Computed properties of Ca2In3Cu2 (C2/m)

Ca2In3Cu2 was derived from Ca2Mg3Cu2 (C2/m) by replacing Mg by In.

Method
r2SCAN: meta-GGA DFT (VASP), gave the structure
PBEsol: plane-wave DFT (Quantum ESPRESSO), relaxed for itself
PET-OMat-S: machine-learned potential, relaxed for itself

Computing times, on virtual CPUs of a shared AMD EPYC server
Method | k-points | One run
r2SCAN (VASP) | 9×9×5 | not given
r2SCAN (GPAW) | 9×9×5 | 6.6 min on 8 CPUs
PBEsol (Quantum ESPRESSO) | 9×9×5 | not given
PET-OMat-S | n/a | under 1 s on 1 CPU
One run is the wall time to compute the 7-atom cell from scratch, at fixed geometry with those k-points, plus any analysis of its bands, orbitals and charges, which differs between methods.

The density of states is a broadened average over interpolated bands, and can be 20% or more from the value at the Fermi level itself.

Structure
The crystal is monoclinic (C2/m). Its primitive cell in JSON:
{"lattice_angstrom": [[5.4204, -2.1864, -0.1163], [5.4204, 2.1864, -0.1163], [-3.3791, 0.0, 6.7293]], "species": ["In", "In", "In", "Ca", "Ca", "Cu", "Cu"], "fractional": [[0.0, 0.0, 0.0], [0.1325, 0.1325, 0.4485], [0.8675, 0.8675, 0.5515], [0.3574, 0.3574, 0.2177], [0.6426, 0.6426, 0.7823], [0.367, 0.367, 0.7978], [0.633, 0.633, 0.2022]]}

Stability
At 0 K, PET-OMat-S finds no imaginary vibration in a supercell of 56 atoms.

Properties
Property | r2SCAN | PBEsol | PET-OMat-S
Formation energy (eV/atom) | −0.334 | −0.295 | −0.277
Volume per atom (Å³) | 22.54 | 21.73 | 23.02
Bulk modulus (GPa) | n/a | n/a | 48
Density of states at E_F (states/eV per atom) | 0.41 | 0.46 | n/a

It has no band gap in r2SCAN.